Relaxed structures from a DFT study of a vacancy on As's site in AlAs (F-43m)

They can include metastable forms, forms that only their symmetry keeps from distorting, and reference structures, such as a clean host or a free molecule. Many lattices were held, and may come from another functional.

A supercell with the defect (32 Al and 31 As atoms, charge +1), relaxed in r2SCAN:
63
Lattice="0 11.3537 0 -11.3537 0 0 0 0 11.3537" pbc="T T T"
Al -11.323 0.03 0.029
Al -5.67 0.002 0.001
Al -8.545 2.809 0.029
Al -2.844 2.838 0.001
Al -11.352 5.684 0.001
Al -8.516 8.509 0.001
As -4.258 1.419 1.419
As -7.122 4.232 1.431
As -1.395 4.233 1.408
As -9.935 7.096 1.419
As -4.258 7.096 1.419
As -7.121 9.959 1.408
As -1.394 9.96 1.432
Al -8.541 0.027 2.811
Al -2.844 0.002 2.836
Al -11.326 2.813 2.811
Al -5.67 2.838 2.837
Al -8.516 5.684 2.836
Al -2.829 5.668 2.845
Al -11.352 8.509 2.837
Al -5.685 8.524 2.845
As -7.121 1.431 4.234
As -1.395 1.407 4.233
As -9.922 4.233 4.234
As -9.947 9.959 4.233
As -4.259 4.255 4.256
As -7.098 7.095 4.256
As -1.418 7.096 4.256
As -4.257 9.936 4.256
Al -11.352 0.002 5.683
Al -8.516 2.837 5.683
Al -2.829 2.845 5.667
Al -5.675 5.679 5.678
Al -0.006 5.668 5.667
Al -8.508 8.525 5.667
Al -2.84 8.514 5.678
Al -5.685 11.347 5.667
As -9.935 1.419 7.097
As -4.258 1.419 7.097
As -7.098 4.255 7.096
As -1.418 4.256 7.097
As -9.935 7.096 7.097
As -4.258 7.096 7.096
As -7.098 9.936 7.097
As -1.418 9.936 7.096
Al -8.516 0.002 8.508
Al -11.352 2.838 8.509
Al -5.686 2.845 8.524
Al -8.508 5.668 8.524
Al -2.84 5.679 8.513
Al -5.675 8.514 8.513
Al -0.006 8.525 8.524
Al -2.828 11.348 8.524
As -4.258 4.255 9.937
As -7.098 7.096 9.937
As -1.418 7.096 9.936
As -4.258 9.936 9.937
As -7.122 1.407 9.96
As -1.394 1.431 9.96
As -9.947 4.232 9.96
As -9.923 9.959 9.96
Al -5.686 5.668 11.347
Al -2.828 8.525 11.347

A supercell with the defect (108 Al and 107 As atoms, charge +1), relaxed in r2SCAN:
215
Lattice="0 17.0306 0 -17.0306 0 0 0 0 17.0306" pbc="T T T"
Al -16.991 0.039 0.039
Al -11.343 0.001 0
Al -5.681 0.001 0.001
Al -14.231 2.799 0.039
Al -8.511 2.838 0.001
Al -2.848 2.838 0
Al -5.676 5.676 0.001
Al 0.001 5.687 0
Al -14.193 8.519 0.001
Al -8.521 8.51 0.001
Al -2.837 8.514 0.001
Al 0.001 11.35 0.001
Al -11.355 11.355 0.001
Al -5.671 11.359 0.001
Al -14.193 14.182 0
Al -8.516 14.193 0.001
As -9.931 1.419 1.419
As -4.261 1.419 1.419
As -12.805 4.226 1.433
As -1.388 4.226 1.406
As -7.096 4.258 1.419
As -15.611 7.099 1.419
As -9.949 7.081 1.419
As -4.243 7.081 1.42
As -12.773 9.934 1.419
As -7.096 9.934 1.419
As -1.419 9.934 1.419
As -15.611 12.77 1.419
As -9.949 12.788 1.42
As -4.243 12.788 1.419
As -12.805 15.643 1.406
As -7.096 15.611 1.419
As -1.388 15.643 1.433
Al -14.231 0.039 2.799
Al -8.511 0.001 2.838
Al -2.848 0.001 2.838
Al -16.991 2.799 2.799
Al -11.343 2.838 2.838
Al -5.681 2.838 2.838
Al -14.193 5.687 2.838
Al -8.516 5.676 2.837
Al -2.822 5.661 2.846
Al -11.355 8.514 2.837
Al -5.671 8.51 2.837
Al 0.001 8.519 2.838
Al -14.193 11.35 2.838
Al -8.521 11.359 2.837
Al -2.837 11.355 2.837
Al -11.37 14.209 2.846
Al -5.676 14.193 2.837
Al 0.001 14.182 2.838
As -12.805 1.433 4.226
As -1.388 1.406 4.226
As -15.598 4.226 4.226
As -15.625 15.643 4.226
As -7.096 1.419 4.258
As -9.936 4.258 4.258
As -4.254 4.253 4.253
As -12.773 7.094 4.258
As -7.096 7.094 4.255
As -1.414 7.093 4.253
As -15.611 9.934 4.258
As -9.937 9.935 4.255
As -4.256 9.934 4.255
As -12.778 12.776 4.253
As -7.096 12.775 4.255
As -1.42 12.774 4.258
As -9.938 15.616 4.253
As -4.256 15.611 4.258
Al -5.676 0.001 5.676
Al 0.001 0.001 5.687
Al -14.193 2.838 5.687
Al -8.516 2.837 5.676
Al -2.822 2.846 5.66
Al -11.353 5.678 5.678
Al -5.676 5.676 5.676
Al -0.007 5.661 5.66
Al -14.193 8.514 5.676
Al -8.515 8.516 5.676
Al -2.838 8.514 5.676
Al -11.354 11.355 5.676
Al -5.677 11.353 5.676
Al 0.001 11.355 5.676
Al -14.185 14.209 5.66
Al -8.516 14.193 5.676
Al -2.839 14.191 5.678
Al -11.37 17.023 5.66
As -15.611 1.419 7.099
As -9.949 1.418 7.081
As -4.243 1.42 7.081
As -12.773 4.258 7.095
As -7.096 4.255 7.094
As -1.414 4.253 7.093
As -15.612 7.081 7.081
As -9.935 7.096 7.096
As -4.256 7.095 7.095
As -12.776 9.935 7.094
As -7.096 9.934 7.095
As -1.417 9.934 7.094
As -15.611 12.788 7.081
As -9.936 12.774 7.095
As -4.258 12.773 7.096
As -12.778 15.616 7.093
As -7.096 15.614 7.094
As -1.42 15.611 7.095
Al -14.193 0.001 8.519
Al -8.521 0.001 8.51
Al -2.837 0.001 8.514
Al -11.355 2.837 8.514
Al -5.671 2.837 8.51
Al 0.001 2.838 8.519
Al -14.193 5.676 8.514
Al -8.515 5.676 8.516
Al -2.838 5.676 8.514
Al -11.355 8.516 8.516
Al -5.677 8.515 8.515
Al 0.001 8.51 8.51
Al -14.193 11.359 8.51
Al -8.515 11.354 8.515
Al -2.837 11.353 8.516
Al -11.354 14.193 8.514
Al -5.677 14.193 8.516
Al 0.001 14.193 8.514
As -12.773 1.419 9.935
As -7.096 1.419 9.935
As -1.419 1.419 9.935
As -15.611 4.258 9.935
As -9.937 4.255 9.935
As -4.256 4.255 9.934
As -12.776 7.094 9.935
As -7.096 7.095 9.935
As -1.417 7.094 9.934
As -15.611 9.934 9.935
As -9.936 9.934 9.935
As -4.257 9.934 9.935
As -12.776 12.775 9.934
As -7.096 12.774 9.935
As -1.417 12.775 9.935
As -15.611 15.611 9.935
As -9.937 15.614 9.934
As -4.256 15.614 9.935
Al 0.001 0.001 11.35
Al -14.193 2.838 11.35
Al -11.355 0.001 11.355
Al -5.671 0.001 11.359
Al -8.521 2.837 11.359
Al -2.837 2.837 11.355
Al -11.354 5.676 11.355
Al -5.677 5.676 11.353
Al 0.001 5.676 11.355
Al -14.193 8.51 11.359
Al -8.515 8.515 11.354
Al -2.837 8.516 11.353
Al -11.355 11.353 11.353
Al -5.677 11.354 11.354
Al 0.001 11.359 11.359
Al -14.193 14.193 11.355
Al -8.515 14.193 11.353
Al -2.838 14.193 11.355
As -15.611 1.419 12.77
As -9.949 1.42 12.788
As -4.243 1.418 12.788
As -12.778 4.253 12.776
As -7.096 4.255 12.775
As -1.42 4.258 12.775
As -15.611 7.081 12.788
As -9.936 7.095 12.775
As -4.258 7.096 12.773
As -12.776 9.934 12.775
As -7.096 9.934 12.774
As -1.417 9.935 12.775
As -15.612 12.788 12.788
As -9.935 12.773 12.773
As -4.256 12.774 12.775
As -12.773 15.611 12.775
As -7.096 15.614 12.775
As -1.414 15.616 12.776
Al -14.193 0.001 14.182
Al -8.516 0.001 14.193
Al -11.37 2.846 14.208
Al -5.676 2.837 14.193
Al 0.001 2.838 14.182
Al -14.185 5.661 14.208
Al -8.516 5.676 14.193
Al -2.839 5.678 14.191
Al -11.354 8.514 14.193
Al -5.677 8.516 14.193
Al 0.001 8.514 14.193
Al -14.193 11.355 14.193
Al -8.515 11.353 14.193
Al -2.838 11.355 14.193
Al -11.353 14.191 14.191
Al -5.676 14.193 14.193
Al -0.007 14.209 14.208
Al -2.822 17.023 14.208
As -12.805 1.406 15.643
As -7.096 1.419 15.611
As -1.388 1.433 15.643
As -15.625 4.226 15.643
As -9.938 4.253 15.617
As -4.256 4.258 15.611
As -12.778 7.093 15.617
As -7.096 7.094 15.614
As -1.42 7.094 15.611
As -15.611 9.934 15.611
As -9.937 9.934 15.614
As -4.256 9.935 15.614
As -12.773 12.774 15.611
As -7.096 12.775 15.614
As -1.414 12.776 15.617
As -15.598 15.643 15.643
As -9.936 15.611 15.611
As -4.254 15.616 15.617
Al -11.37 5.661 17.023
Al -2.822 14.209 17.023

A supercell with the defect (32 Al and 31 As atoms, charge +1), relaxed in HSE06 with r2SCAN's correction to the forces for the k-mesh:
63
Lattice="0 11.3524 0 -11.3524 0 0 0 0 11.3524" pbc="T T T"
Al -2.832 2.836 0.002
Al -0.007 5.683 0.026
Al -8.516 8.52 0.002
Al -5.67 11.346 0.026
Al -11.292 0.06 0.15
As -4.25 1.415 1.423
As -1.372 4.196 1.427
As -7.076 4.276 1.449
As -9.938 7.102 1.423
As -4.247 7.105 1.433
As -1.409 9.943 1.45
As -7.157 9.98 1.427
Al -8.661 0.058 2.78
Al -11.295 2.692 2.781
Al -5.67 2.811 2.845
Al -2.822 5.646 2.842
Al -8.541 5.682 2.844
Al -5.706 8.531 2.842
Al -0.015 8.496 2.854
Al -2.856 11.337 2.853
As -7.157 1.411 4.21
As -1.41 1.389 4.248
As -9.941 4.195 4.21
As -9.963 9.942 4.248
As -4.263 4.245 4.255
As -7.108 7.089 4.255
As -1.429 7.076 4.267
As -4.276 9.924 4.267
Al -8.516 2.836 5.67
Al -2.827 2.84 5.665
Al -0.004 5.646 5.66
Al -5.674 5.678 5.671
Al -8.512 8.525 5.665
Al -2.846 8.506 5.684
Al -5.707 11.348 5.66
Al -0.015 11.337 5.694
As -9.938 1.415 7.088
As -4.247 1.405 7.085
As -1.417 4.245 7.101
As -7.098 4.255 7.087
As -9.948 7.105 7.085
As -4.263 7.089 7.101
As -7.108 9.935 7.101
As -1.429 9.924 7.114
Al -0.006 2.812 8.508
Al -5.652 2.851 8.49
Al -8.501 5.701 8.49
Al -2.833 5.678 8.512
Al -5.674 8.519 8.512
Al -0.004 8.532 8.545
Al -8.541 11.346 8.508
Al -2.821 11.349 8.546
As -7.076 1.389 9.914
As -9.963 4.277 9.914
As -4.249 4.255 9.935
As -7.098 7.103 9.936
As -1.417 7.089 9.946
As -4.263 9.935 9.946
As -1.371 1.412 9.996
As -9.94 9.981 9.996
Al -8.317 3.035 11.155
Al -5.652 5.7 11.339
Al -2.827 8.526 11.35

A supercell with the defect (32 Al and 31 As atoms, charge +1), relaxed in HSE06 with r2SCAN's correction to the forces for the k-mesh:
63
Lattice="0 11.3524 0 -11.3524 0 0 0 0 11.3524" pbc="T T T"
Al -11.322 0.031 0.03
Al -5.669 0.002 0.001
Al -8.544 2.808 0.03
Al -2.844 2.837 0.001
Al -11.351 5.683 0.001
Al -8.515 8.509 0.001
As -4.258 1.419 1.42
As -7.122 4.231 1.432
As -1.393 4.231 1.407
As -9.934 7.095 1.42
As -4.258 7.095 1.42
As -7.122 9.959 1.407
As -1.393 9.959 1.432
Al -8.544 0.031 2.807
Al -2.844 0.002 2.836
Al -11.322 2.808 2.807
Al -5.669 2.837 2.836
Al -8.515 5.683 2.836
Al -2.828 5.667 2.844
Al -11.351 8.509 2.836
Al -5.686 8.525 2.844
As -7.122 1.431 4.231
As -1.393 1.406 4.231
As -9.922 4.231 4.231
As -9.946 9.959 4.231
As -4.258 4.255 4.256
As -7.098 7.095 4.256
As -1.418 7.095 4.256
As -4.257 9.935 4.256
Al -11.351 0.002 5.682
Al -8.515 2.837 5.682
Al -2.828 2.845 5.666
Al -5.674 5.678 5.677
Al -0.005 5.667 5.666
Al -8.508 8.525 5.666
Al -2.839 8.513 5.677
Al -5.686 11.347 5.666
As -9.934 1.419 7.096
As -4.258 1.419 7.096
As -7.098 4.255 7.095
As -1.418 4.255 7.096
As -9.934 7.095 7.096
As -4.258 7.095 7.096
As -7.098 9.935 7.096
As -1.418 9.935 7.095
Al -8.515 0.002 8.508
Al -11.351 2.837 8.508
Al -5.686 2.845 8.524
Al -8.508 5.667 8.524
Al -2.839 5.678 8.512
Al -5.674 8.513 8.512
Al -0.005 8.525 8.524
Al -2.828 11.347 8.524
As -4.257 4.255 9.936
As -7.098 7.095 9.936
As -1.418 7.095 9.936
As -4.258 9.935 9.936
As -7.122 1.406 9.96
As -1.393 1.431 9.96
As -9.946 4.231 9.96
As -9.922 9.959 9.96
Al -5.686 5.667 11.346
Al -2.828 8.525 11.346

A supercell with the defect (32 Al and 31 As atoms, charge +1), relaxed in PBEsol with r2SCAN's correction to the forces for the k-mesh:
63
Lattice="0 11.3638 0 -11.3638 0 0 0 0 11.3638" pbc="T T T"
Al -11.312 0.051 0.03
Al -2.849 2.841 0
Al -8.523 8.515 0
Al -8.631 2.733 0.106
As -4.264 1.421 1.42
As -7.149 4.215 1.424
As -1.395 4.239 1.405
As -9.943 7.1 1.42
As -4.265 7.099 1.416
As -7.124 9.969 1.405
As -1.385 9.979 1.426
Al -8.547 0.044 2.796
Al -2.842 0.006 2.834
Al -11.32 2.817 2.796
Al -5.677 2.847 2.835
Al -8.517 5.686 2.834
Al -2.83 5.676 2.847
Al -11.358 8.522 2.835
Al -5.688 8.534 2.847
As -7.125 1.436 4.236
As -1.387 1.414 4.228
As -9.928 4.239 4.236
As -9.949 9.976 4.228
As -4.262 4.261 4.259
As -7.102 7.102 4.259
As -1.416 7.108 4.257
As -4.256 9.948 4.257
Al -11.358 0.006 5.683
Al -8.524 2.84 5.69
Al -2.829 2.849 5.669
Al -5.68 5.684 5.685
Al -0.006 5.675 5.67
Al -8.515 8.535 5.669
Al -2.841 8.523 5.682
Al -5.688 11.357 5.671
As -9.943 1.421 7.105
As -4.265 1.424 7.106
As -7.105 4.259 7.105
As -1.419 4.262 7.102
As -9.94 7.099 7.106
As -4.261 7.103 7.101
As -7.102 9.945 7.102
As -1.416 9.948 7.098
Al -8.517 0.005 8.518
Al -11.358 2.847 8.518
Al -5.703 2.844 8.544
Al -8.519 5.661 8.544
Al -2.844 5.684 8.521
Al -5.68 8.52 8.521
Al -0.006 8.535 8.53
Al -2.828 11.358 8.531
As -4.264 4.259 9.945
As -7.105 7.1 9.945
As -1.419 7.103 9.943
As -4.261 9.946 9.943
As -7.148 1.416 9.989
As -1.393 1.436 9.968
As -9.948 4.216 9.988
As -9.928 9.971 9.968
Al -5.677 0.006 11.358
Al -11.358 5.687 11.357
Al -5.703 5.66 11.36
Al -2.827 8.537 11.356

A supercell with the defect (32 Al and 31 As atoms, charge +1), relaxed in PBEsol with r2SCAN's correction to the forces for the k-mesh:
63
Lattice="0 11.3638 0 -11.3638 0 0 0 0 11.3638" pbc="T T T"
Al -5.677 0.002 0.001
Al -2.845 2.84 0.001
Al -11.362 5.687 0.001
Al -8.524 8.519 0.001
Al -11.308 0.056 0.055
Al -8.578 2.786 0.055
As -4.262 1.42 1.421
As -7.135 4.229 1.431
As -1.389 4.229 1.411
As -9.944 7.102 1.421
As -4.262 7.102 1.421
As -7.135 9.975 1.411
As -1.389 9.975 1.431
Al -2.845 0.002 2.839
Al -8.578 0.056 2.785
Al -11.308 2.786 2.785
Al -5.677 2.84 2.839
Al -8.524 5.687 2.839
Al -2.828 5.67 2.847
Al -11.362 8.519 2.839
Al -5.694 8.536 2.847
As -7.135 1.43 4.23
As -1.389 1.41 4.23
As -9.934 4.229 4.23
As -9.954 9.975 4.23
As -4.263 4.259 4.26
As -7.105 7.101 4.26
As -1.419 7.103 4.26
As -4.261 9.945 4.26
Al -11.362 0.002 5.686
Al -8.524 2.84 5.686
Al -2.828 2.848 5.669
Al -5.68 5.684 5.683
Al -0.006 5.67 5.669
Al -8.516 8.536 5.669
Al -2.842 8.521 5.683
Al -5.694 11.358 5.669
As -9.944 1.42 7.103
As -4.262 1.42 7.103
As -7.105 4.259 7.102
As -1.419 4.259 7.104
As -9.944 7.102 7.103
As -4.262 7.102 7.103
As -7.105 9.945 7.104
As -1.419 9.945 7.102
Al -8.524 0.002 8.518
Al -11.362 2.84 8.518
Al -5.694 2.848 8.535
Al -8.516 5.67 8.535
Al -2.842 5.684 8.521
Al -5.68 8.521 8.521
Al -0.006 8.536 8.535
Al -2.828 11.358 8.535
As -4.261 4.259 9.946
As -7.105 7.103 9.946
As -1.419 7.101 9.946
As -4.263 9.945 9.946
As -7.135 1.41 9.976
As -1.389 1.43 9.976
As -9.954 4.229 9.976
As -9.934 9.975 9.976
Al -5.694 5.67 11.357
Al -2.828 8.536 11.357
